Computed properties of Rb2AuI (Cmcm)

Rb2AuI was derived from Rb2AuCl (Cmcm) by replacing Cl by I.

Our DFT code relaxed the cell in HSE06, with our DFT code's soft PAW datasets, plane waves to 420 eV, Gaussian smearing of 0.02 eV. A copy was also relaxed with r2SCAN (our DFT code), r2SCAN+SOC (our DFT code) and the machine-learned potential PET-MAD-S 1.6.

Computing times, on virtual CPUs of a shared AMD EPYC server
Method | k-points | One run
HSE06 (our DFT code) | 6×6×6 | 48 s on 12 CPUs
r2SCAN (our DFT code) | 6×6×6 | 1.9 min on 1 CPU
MGGAC (VASP) | 6×6×6 | not given
r2SCAN+SOC (our DFT code) | 6×6×6 | 62 s on 4 CPUs
CAM-B3LYP (our DFT code) | 4×4×4 | 88 s on 4 CPUs
PET-MAD-S 1.6 | n/a | under 1 s on 1 CPU
One run is the wall time to compute the 8-atom cell from scratch, at fixed geometry with those k-points, plus any analysis of its bands, orbitals and charges, which differs between methods. Semilocal runs correct the energies, forces and stresses of CAM-B3LYP (our DFT code) for a coarse k-mesh, and a single run's time leaves them out.

The formation energy's elemental references include the I2 molecule.

{"space_group": "Cmcm (No. 63)", "abc_angstrom": [5.035, 27.653, 5.202], "angles": [90, 90, 90], "sites": [["I", "4c", 0, 0.1875, 0.75], ["Rb", "4c", 0, 0.0575, 0.75], ["Rb", "4c", 0, 0.6764, 0.25], ["Au", "4c", 0, 0.5328, 0.25]]}

At 0 K, HSE06 finds no imaginary vibration at the zone centre.

Property | HSE06 | r2SCAN | r2SCAN+SOC | PET-MAD-S 1.6
Band gap (eV) | 0.96 | 0.81 | 0.54 | n/a
Formation energy (eV/atom) | −0.947 | −1.058 | −1.030 | −1.047
Volume per atom (Å³) | 45.27 | 43.51 | 43.47 | 43.38
Bulk modulus (GPa) | n/a | n/a | n/a | 11
Harmonic-mean electron mass (m_e) | n/a | 0.606 | 0.653 | n/a
Harmonic-mean hole mass (m_e) | n/a | 1.04 | 1.22 | n/a

In HSE06 the gap is direct. CAM-B3LYP typically makes a semiconductor's gap 2.5 eV too wide. The hybrid CAM-B3LYP in our DFT code disagrees on the band gap, giving 4.17 eV. Local-orbital WC in the program SIESTA disagrees on the band gap, giving 0.12 eV.